Relaxed structures: Al2SiO5

The crystal structure of Al2SiO5 was changed from P-1 to Cmcm or C2/c. The composition was held, and the atoms and the lattice relaxed within each structure's symmetry.

Al2SiO5 (C2/c), relaxed in PBEsol (VASP):
{"group": "C2/c", "cell": {"a": 9.436, "b": 4.685, "c": 6.639, "beta": 111.97}, "sites": [["Al", "8f", 0.1332, 0.0096, 0.2272], ["O", "4e", 0, 0.3124, 0.75], ["O", "8f", 0.0814, 0.174, 0.4519], ["O", "8f", 0.1805, 0.3569, 0.1454], ["Si", "4b", 0, 0.5, 0]]}
